Tetragonal Ba2MgZnAs4 from first principles

The starting structure is a calculated one from the Open Quantum Materials Database.

Method
Structure relaxed by r2SCAN in the program VASP. Also run on that structure: the hybrid HSE06 (VASP). Relaxed separately: PBEsol (Quantum ESPRESSO) and the machine-learned potential PET-MAD-S 1.6.

Computing times, on virtual CPUs of a shared Intel Xeon server
Method | k-points | One run
r2SCAN (VASP) | 7×7×7 | not given
PBEsol (Quantum ESPRESSO) | 7×7×7 | 2.3 min on 8 CPUs
LAK (VASP) | 7×7×7 | not given
mBEEF (VASP) | 7×7×7 | not given
TPSSh (VASP) | 4×4×4 | not given
HSE06 (VASP) | 4×4×4 | not given
PET-MAD-S 1.6 | n/a | under 1 s on 1 CPU
One run is the wall time to compute the 8-atom cell from scratch, at fixed geometry with those k-points, plus any analysis of its bands, orbitals and charges, which differs between methods. Semilocal runs correct the energies, forces and stresses of HSE06 (VASP) for a coarse k-mesh, and a single run's time leaves them out.

A machine-learned potential finds that this structure, once disturbed, distorts and gains at least 50 meV per atom. The HSE06 k-mesh is coarse, which can put its gap about 0.1 eV off.

Structure
The crystal is tetragonal (I-4m2). Its primitive cell in extended XYZ format, in Å:
8
Lattice="0 -4.1681 0 -4.1681 0 0 2.084 -2.084 -11.9011" pbc="T T T"
Mg 0 -2.084 -5.951
Zn -2.084 -4.168 -5.951
As -2.084 -2.084 -4.387
As 0 -4.168 -7.514
As -2.084 -4.168 -11.895
As -2.084 -4.168 -0.006
Ba -2.084 -2.084 -9.269
Ba 0 -4.168 -2.632

Stability
At 0 K, PET-MAD-S 1.6 finds it unstable, with imaginary vibration at the zone centre (down to 238i cm⁻¹).

Properties
Property | Method and value
Band gap (eV) | r2SCAN gives 0.00, HSE06 gives 0.20, PBEsol gives 0.00
Formation energy (eV/atom) | r2SCAN gives −0.923, PBEsol gives −0.767, PET-MAD-S 1.6 gives −0.946
Volume per atom (Å³) | r2SCAN gives 25.84, PBEsol gives 24.95, PET-MAD-S 1.6 gives 25.85

It has no band gap in r2SCAN.